Relaxed structures: HfZr2TiO8

In HfZr2TiO8, one Ti atom in 4 was replaced by Si, Cu or Bi. All runs used one cell of 48 atoms, in which the atoms and the lattice relaxed.

HfZr2TiO8 (Pm), relaxed in PBE:
{"group": "Pm", "cell": {"a": 5.592, "b": 3.354, "c": 6.481, "beta": 95.21}, "sites": [["Hf", "1a", 0.2391, 0, 0.0988], ["O", "1a", 0.0253, 0, 0.6303], ["O", "1a", 0.3796, 0, 0.4116], ["O", "1a", 0.4487, 0, 0.8432], ["O", "1a", 0.8459, 0, 0.0559], ["O", "1b", 0.0074, 0.5, 0.3319], ["O", "1b", 0.1083, 0.5, 0.9266], ["O", "1b", 0.532, 0.5, 0.1578], ["O", "1b", 0.6626, 0.5, 0.6196], ["Ti", "1b", 0.7339, 0.5, 0.9178], ["Zr", "1a", 0.7599, 0, 0.3932], ["Zr", "1b", 0.2573, 0.5, 0.6134]]}

Si substituting for Ti in HfZr2TiO8 (Pm), 1 in 4, relaxed in PBE:
48
Lattice="5.2828 0 -6.1551 5.6409 -6.8304 0.3034 -5.6409 -6.8304 -0.3034" pbc="T T T"
O 0.485 -6.759 -6.162
O 6.126 -10.317 -5.859
Hf 3.953 -10.121 -5.749
O 6.223 -6.794 -5.733
O 6.223 -3.452 -5.733
Hf 4.019 -6.77 -5.509
Hf 4.019 -3.476 -5.509
Hf 9.594 -6.955 -5.445
O 2.307 -8.352 -5.299
O 2.488 -5.123 -5.315
O 7.948 -8.724 -4.996
O 7.653 -5.123 -4.913
O -0.305 -8.66 -4.362
O 0.095 -5.123 -4.165
O 5.336 -8.416 -4.059
O -2.261 -6.788 -4.061
O 5.138 -5.123 -4.096
Zr 1.112 -6.952 -3.987
Zr 1.112 -3.293 -3.987
Zr 1.132 -10.312 -3.796
O 3.38 -10.288 -3.758
O 3.145 -6.798 -3.53
Zr 6.772 -6.764 -3.493
O 3.145 -3.447 -3.53
Zr -1.604 -8.487 -2.612
Zr -1.397 -5.123 -2.635
O -0.215 -6.893 -2.472
O -0.215 -3.353 -2.472
O 1.744 -11.953 -2.438
O -0.399 -10.303 -2.389
O 1.75 -8.767 -2.391
O 1.75 -1.479 -2.391
Zr 4.037 -8.589 -2.309
Zr 3.927 -5.123 -2.223
O 5.242 -6.773 -2.086
O 1.941 -5.123 -1.583
O -2.449 -6.576 -1.189
O 3.192 -10.5 -0.885
O 3.037 -7.372 -0.849
O 3.037 -2.873 -0.849
Ti 1.809 -11.953 -0.491
Ti 1.474 -8.489 -0.465
O -0.574 -8.419 -0.523
O -0.471 -5.123 -0.494
O -0.574 -1.827 -0.523
Ti 1.474 -1.756 -0.465
Si 1.255 -5.123 -0.102
O 4.534 -5.123 -0.144

Cu substituting for Ti in HfZr2TiO8 (Pm), 1 in 4, spin-polarized, relaxed in PBE:
48
Lattice="5.3552 0 -6.1811 5.6592 -6.7424 0.2556 -5.6592 -6.7424 -0.2556" pbc="T T T"
O 0.607 -6.777 -6.013
O 6.225 -6.678 -5.858
O 6.225 -3.436 -5.858
O 6.266 -10.079 -5.757
Hf 4.053 -6.806 -5.679
Hf 4.053 -3.308 -5.679
Hf 4.107 -10.114 -5.517
Hf 9.766 -6.742 -5.262
O 2.355 -8.542 -5.235
O 2.189 -5.057 -5.202
O 8.014 -8.314 -4.979
O 8.087 -5.057 -4.938
O -0.309 -8.404 -4.358
O -0.398 -5.057 -4.402
O 5.35 -8.452 -4.102
O 5.534 -5.057 -3.992
Zr 1.161 -10.08 -3.906
O -2.383 -6.71 -3.829
Zr 1.222 -6.71 -3.825
Zr 1.222 -3.403 -3.825
Zr 6.82 -6.776 -3.65
O 3.389 -6.719 -3.687
O 3.389 -3.394 -3.687
O 3.276 -10.147 -3.574
Zr -1.581 -8.459 -2.558
Zr -1.6 -5.057 -2.569
O 1.816 -5.057 -2.47
O -0.227 -10.096 -2.415
O 1.775 -8.307 -2.421
O -0.31 -6.716 -2.422
O -0.31 -3.398 -2.422
O 1.775 -1.807 -2.421
Zr 4.078 -8.397 -2.303
Zr 4.141 -5.057 -2.345
O 5.432 -6.76 -2.159
O 1.869 -11.799 -2.131
O -2.611 -7.142 -1.098
O 3.048 -9.714 -0.842
O 3.159 -6.689 -0.848
O 3.159 -3.425 -0.848
O -0.632 -11.799 -0.49
O -0.583 -8.476 -0.521
Ti 1.52 -8.401 -0.471
O -1.109 -5.057 -0.498
Cu 1.887 -5.057 -0.451
Ti 1.52 -1.713 -0.471
O -0.583 -1.637 -0.521
Ti 1.352 -11.799 -0.346

Bi substituting for Ti in HfZr2TiO8 (Pm), 1 in 4, spin-polarized, relaxed in PBE:
48
Lattice="5.3215 0 -6.3524 5.5737 -6.871 0.2201 -5.5737 -6.871 -0.2201" pbc="T T T"
O 0.611 -6.884 -6.139
O 6.184 -10.294 -5.918
Hf 3.933 -6.998 -5.841
O 6.077 -6.973 -5.79
Hf 3.933 -3.308 -5.841
O 6.077 -3.334 -5.79
Hf 4.014 -10.32 -5.72
Hf 9.588 -6.857 -5.5
O 2.287 -5.153 -5.453
O 2.413 -8.631 -5.387
O 7.987 -8.546 -5.167
O 8.151 -5.153 -5.236
O -0.305 -5.153 -4.47
O -0.23 -8.436 -4.321
O 5.343 -8.742 -4.101
Zr 1.215 -6.837 -3.952
O 5.675 -5.153 -4.007
Zr 1.215 -3.47 -3.952
Zr 1.17 -10.173 -3.93
O -2.305 -6.848 -3.903
O 3.421 -6.874 -3.837
O 3.421 -3.432 -3.837
O 3.269 -10.33 -3.683
Zr 6.743 -7.005 -3.71
O 1.99 -5.153 -2.757
Zr -1.547 -5.153 -2.658
Zr -1.543 -8.589 -2.584
O 1.772 -8.487 -2.541
Zr 4.225 -5.153 -2.52
O 1.772 -1.82 -2.541
O -0.219 -10.268 -2.446
Zr 4.031 -8.589 -2.364
O -0.186 -6.727 -2.372
O -0.186 -3.579 -2.372
O 5.355 -6.909 -2.226
O 1.901 -12.024 -2.087
O -2.598 -7.263 -1.147
O 2.975 -9.915 -0.927
O 2.985 -7.056 -0.885
O 2.985 -3.25 -0.885
O -0.69 -12.024 -0.581
Bi 1.396 -5.153 -0.591
O -0.566 -8.639 -0.545
Ti 1.527 -8.589 -0.525
O -0.566 -1.667 -0.545
Ti 1.527 -1.718 -0.525
Ti 1.307 -12.024 -0.358
O -0.965 -5.153 -0.433
